Relaxed structures: Cu3Sn

The outermost plane of Sn on both faces of a (0001) film of Cu3Sn was replaced by Ga, Rh or Au. The film has 16 atoms in its cell. They relaxed, at the in-plane lattice that an earlier step gave it.

A (0001) film of Cu3Sn, about 9 Å thick, relaxed in PBE (VASP):
16
Lattice="5.6 0 0 -2.8 4.8497 0 0 0 19.4611" pbc="T T F"
Sn 2.8 1.617 6.312
Cu 0 1.493 6.53
Cu -1.507 4.103 6.53
Cu 1.507 4.103 6.53
Sn 0 3.233 8.578
Cu 1.35 0.78 8.668
Cu 4.25 0.78 8.668
Cu 2.8 3.29 8.668
Cu 0 1.559 10.793
Cu -1.45 4.07 10.793
Cu 1.45 4.07 10.793
Sn 2.8 1.617 10.883
Cu 1.293 0.746 12.931
Cu 4.307 0.746 12.931
Cu 2.8 3.357 12.931
Sn 0 3.233 13.15

A (0001) film of Cu3Sn, about 9 Å thick, with Ga for the outermost Sn, relaxed in PBE (VASP):
16
Lattice="5.6 0 0 -2.8 4.8497 0 0 0 19.8377" pbc="T T F"
Cu 0 1.51 6.74
Ga 2.8 1.617 6.68
Cu -1.492 4.095 6.74
Cu 1.492 4.095 6.74
Cu 1.339 0.773 8.836
Cu 4.261 0.773 8.836
Sn 0 3.233 8.793
Cu 2.8 3.304 8.836
Cu 0 1.546 11.001
Sn 2.8 1.617 11.045
Cu -1.461 4.077 11.001
Cu 1.461 4.077 11.001
Cu 1.308 0.755 13.098
Cu 4.292 0.755 13.098
Cu 2.8 3.339 13.098
Ga 0 3.233 13.158

A (0001) film of Cu3Sn, about 9 Å thick, with Rh for the outermost Sn, relaxed in PBE (VASP):
16
Lattice="5.6 0 0 -2.8 4.8497 0 0 0 19.8377" pbc="T T F"
Cu 0 1.502 6.721
Cu -1.499 4.099 6.721
Cu 1.499 4.099 6.721
Rh 2.8 1.617 6.904
Sn 0 3.233 8.728
Cu 1.324 0.765 8.857
Cu 4.276 0.765 8.857
Cu 2.8 3.321 8.857
Cu 0 1.529 10.98
Cu -1.476 4.085 10.98
Cu 1.476 4.085 10.98
Sn 2.8 1.617 11.11
Rh 0 3.233 12.934
Cu 1.301 0.751 13.117
Cu 4.299 0.751 13.117
Cu 2.8 3.348 13.117

A (0001) film of Cu3Sn, about 9 Å thick, with Au for the outermost Sn, relaxed in PBE (VASP):
16
Lattice="5.6 0 0 -2.8 4.8497 0 0 0 19.8377" pbc="T T F"
Cu 0 1.508 6.737
Au 2.8 1.617 6.731
Cu -1.494 4.096 6.737
Cu 1.494 4.096 6.737
Cu 1.31 0.756 8.844
Cu 4.29 0.756 8.844
Sn 0 3.233 8.826
Cu 2.8 3.338 8.844
Cu 0 1.512 10.993
Sn 2.8 1.617 11.012
Cu -1.49 4.094 10.993
Cu 1.49 4.094 10.993
Cu 1.306 0.754 13.101
Cu 4.294 0.754 13.101
Au 0 3.233 13.107
Cu 2.8 3.341 13.101
